Crystal record: Cs2PtIBrCl2 (Pm)

This crystal was derived from Cs2PtCl4 (Cmcm) by replacing 25% of the Cl by I in an ordered pattern, then replacing 33.3% of the Cl by Br in an ordered pattern.

How was it computed?
Our DFT code relaxed the cell in PBEsol, with our DFT code's soft PAW datasets, plane waves to 420 eV, Gaussian smearing of 0.02 eV. That geometry also served for the hybrid HSE06@PBE (GPAW). A copy was also relaxed with the machine-learned potential PET-OMat-S.

Computing times, on virtual CPUs of a shared Intel Xeon (Granite Rapids) server
Method | k-points | One run
PBEsol (our DFT code) | 4×4×6 | 2.3 min on 1 CPU
r2SCAN (our DFT code) | 4×4×6 | 2.2 min on 1 CPU
HSE06@PBE (GPAW) | 2×2×3 | not given
PET-OMat-S | n/a | under 1 s on 1 CPU
One run is the wall time to compute the 7-atom cell from scratch, at fixed geometry with those k-points, plus any analysis of its bands, orbitals and charges, which differs between methods.

Spin-orbit coupling is left out of the properties listed below, though the crystal holds I and Pt.

Where are the atoms?
{"space_group": "Pm (No. 6)", "abc_angstrom": [7.588, 4.825, 7.597], "angles": [90, 93.72, 90], "sites": [["I", "1a", 0.7559, 0, 0.7526], ["Br", "1a", 0.7868, 0, 0.2213], ["Cl", "1a", 0.2137, 0, 0.7935], ["Cl", "1a", 0.2287, 0, 0.2248], ["Cs", "1b", 0.0371, 0.5, 0.4912], ["Cs", "1b", 0.474, 0.5, 0.0162], ["Pt", "1a", 0.0038, 0, 0.0005]]}

What does the calculation predict?
Property | Method and value
Band gap (eV) | PBEsol gives 1.66, HSE06@PBE gives 2.92
Volume per atom (Å³) | PBEsol gives 39.65, PET-OMat-S gives 43.88
Mean static permittivity | PBEsol gives 5.5
Bulk modulus (GPa) | PBEsol gives 10, PET-OMat-S gives 8
Mean electronic permittivity | PBEsol gives 3.03

In PBEsol the gap is direct; the valence edge is mainly Pt d and I p.

What is known of its stability?
At 0 K, PBEsol finds no imaginary vibration at the zone centre.